Relaxed structures: CuFeSe2

The crystal structure of CuFeSe2 was changed from R-3m to C2/m or P-42m. The composition was held, and the atoms and the lattice relaxed within each structure's symmetry.

CuFeSe2 (P-42m), spin-polarized, not the ground state, relaxed in PBEsol:
{"group": "P-42m", "cell": {"a": 5.227, "c": 5.399}, "sites": [["Cu", "1a", 0, 0, 0], ["Cu", "1c", 0, 0, 0.5], ["Fe", "2e", 0, 0.5, 0], ["Se", "4n", 0.2721, 0.2721, 0.7402]]}
